Crystal record: K2MnSi3O9 (R3)

The starting structure is that of K2TiSi3O9 (R3), with Ti replaced by Mn.

VASP relaxed the atoms and the lattice in PBE+U, with PBE PAW potentials (O, Si, K_sv, Mn_pv), a 520 eV cutoff, Gaussian smearing of 0.05 eV, U = 3.9 eV on Mn d and 3×3×3 k-points along the computed cell's own vectors. r2SCAN was run once at that geometry, with no U, from the same starting spins. The spins are collinear and spin–orbit coupling is left out, so no moment has an orbital part. An atom's moment is the part within a sphere round it, so the atoms' moments needn't add up to the cell's. In a test, such moments on V to Ni lay typically 0.2 to 0.4 μB from measured ordered moments. In a test, a search of spin orders like the one below ended with antiparallel spins for three in four known antiferromagnets, and with parallel ones for seven in eight ferromagnets.

Computing times, on virtual CPUs of a shared Intel Xeon server
Method | k-points | Work | Runs | Total CPU time
PBE+U (VASP) | 3×3×3 | 1 cell of 30 atoms, relaxed | 3 | 40 min
r2SCAN (VASP) | 3×3×3 | 1 cell of 30 atoms, fixed geometry | 1 | 42 min
A total includes any relaxation, mostly from another method's geometry, and further runs for band edges, spin states, other properties or references, whose cells and meshes can differ.

The PBE+U formation energy is against the pure elements, each relaxed by the same method but with no U on Mn. It includes the fitted corrections of Wang et al. (2021) that the Materials Project uses: −0.687 eV for each O and −1.668 eV for each Mn. In a test on known compounds, such values lay typically 0.05 eV per atom from measured enthalpies, and over 0.18 in one case of ten. It doesn't show whether the crystal is stable against other compounds.

Property | Method and value
Net spin moment of the 30-atom cell | PBE+U gives 6.00 μB, r2SCAN gives 6.00 μB
Formation energy | PBE+U gives −2.787 eV/atom
Volume | PBE+U gives 14.36 Å³ per atom

In PBE+U the state given has parallel spins, and a gap at the computed k-points. Its spins started with sizes of 5 μB on Mn. The crystal was first relaxed from a start with parallel spins, and one other pattern of signs was then tried at that geometry. The first state is the one given. The other had antiparallel spins that cancel, and lay 6 meV per atom of Mn above it. So small a difference leaves the true order open. The relaxation kept the symmetry of the atoms and their starting spins. Any distortions of under 0.02 Å were then averaged out.

The crystal is trigonal, R3 (No. 146, hexagonal axes), with a = 9.968 Å, c = 15.017 Å. These and the sites are of the conventional cell, and the computed one has 30 atoms.

Element | Site | Position | Spin moment in PBE+U (μB) | Spin moment in r2SCAN (μB)
O | 9b | 0.1744, 0.1228, 0.1479 | −0.03 | 0.00
O | 9b | 0.0539, 0.6370, 0.1032 | 0.00 | 0.00
O | 9b | 0.3618, 0.3265, 0.2721 | 0.00 | 0.00
O | 9b | 0.1818, 0.0751, 0.6618 | −0.04 | −0.01
O | 9b | 0.4832, 0.2351, 0.1459 | −0.03 | 0.00
O | 9b | 0.0505, 0.1791, 0.2998 | −0.03 | −0.01
Si | 9b | 0.3450, 0.2716, 0.1664 | 0.00 | 0.00
Si | 9b | 0.0157, 0.5669, 0.0001 | 0.00 | 0.00
K | 9b | 0.4407, 0.1034, 0.3328 | 0.00 | 0.00
K | 3a | 0, 0, 0.5024 | 0.00 | 0.00
Mn | 3a | 0, 0, 0.2252 | 3.12 | 2.91
Mn | 3a | 0, 0, 0.7391 | 3.14 | 2.93